Cr2MnFeO6 (C2/c)

The starting structure is that of CoBi2MnO6 (C2), with Co replaced by Fe, and Bi replaced by Cr.

VASP relaxed the atoms and the lattice in PBE+U, with PBE PAW potentials (O, Cr_pv, Mn_pv, Fe_pv), a 520 eV cutoff, Gaussian smearing of 0.05 eV, U = 3.7 eV on Cr d, U = 3.9 eV on Mn d, U = 5.3 eV on Fe d and 5×5×3 k-points along the computed cell's own vectors. r2SCAN was run once at that geometry, with no U, from the same starting spins. Its potential for Cr has the 3p shell in the core. The spins are collinear and spin–orbit coupling is left out, so no moment has an orbital part. An atom's moment is the part within a sphere round it, so the atoms' moments needn't add up to the cell's. In a test, such moments on V to Ni lay typically 0.2 to 0.4 μB from measured ordered moments. In a test, a search of spin orders like the one below ended with antiparallel spins for three in four known antiferromagnets, and with parallel ones for seven in eight ferromagnets.

Computing times, on virtual CPUs of a shared Intel Xeon server
Method | k-points | Work | Runs | Total CPU time
PBE+U (VASP) | 5×5×3 | 1 cell of 20 atoms, relaxed | 13 | 6.1 h
r2SCAN (VASP) | 5×5×3 | 1 cell of 20 atoms, fixed geometry | 1 | 75 min
A total includes any relaxation, mostly from another method's geometry, and further runs for band edges, spin states, other properties or references, whose cells and meshes can differ.

The PBE+U formation energy is against the pure elements, each relaxed by the same method but with no U on Cr, Mn or Fe. It includes the fitted corrections of Wang et al. (2021) that the Materials Project uses: −0.687 eV for each O, −1.999 eV for each Cr, −1.668 eV for each Mn and −2.256 eV for each Fe. In a test on known compounds, such values lay typically 0.05 eV per atom from measured enthalpies, and over 0.18 in one case of ten. It doesn't show whether the crystal is stable against other compounds.

The crystal is monoclinic, C2/c (No. 15), with a = 9.526 Å, b = 5.620 Å, c = 9.112 Å, β = 110.5°. These and the sites are of the conventional cell, and the computed one has 20 atoms.

Element | Site | Position | Spin moment in PBE+U (μB) | Spin moment in r2SCAN (μB)
O | 8f | 0.3530, 0.3752, 0.0999 | 0.16 | 0.18
O | 8f | 0.1634, 0.4147, 0.3003 | 0.08 | 0.11
O | 8f | 0.0807, 0.6646, 0.0536 | 0.10 | 0.12
Cr | 8f | 0.1441, 0.3178, 0.0874 | −2.92 | −2.81
Mn | 4d | 1/4, 3/4, 0 | 3.85 | 3.71
Fe | 4e | 0, 0.6681, 1/4 | 4.25 | 4.04

Property | Method and value
Net spin moment of the 20-atom cell | PBE+U gives 6.00 μB, r2SCAN gives 6.00 μB
Formation energy | PBE+U gives −1.833 eV/atom
Volume | PBE+U gives 11.43 Å³ per atom

In PBE+U the state given has antiparallel spins that don't cancel, and a gap at the computed k-points. Its spins started with sizes of 4 μB on Cr, 5 μB on Mn and 5 μB on Fe. The crystal was first relaxed from a start with parallel spins, and two other patterns of signs were then tried at that geometry. The lower lay 38 meV per atom of Cr, Fe or Mn below the first state, so it was relaxed in its turn and is the one given. The first had parallel spins, with a net moment of 30.00 μB for this cell. An order that wasn't tried may lie lower. The relaxation kept the symmetry of the atoms and their starting spins. Any distortions of under 0.02 Å were then averaged out. The crystal started in the space group C2 and ended in C2/c. That change may belong to this one state at 0 K, and need not be seen in a sample.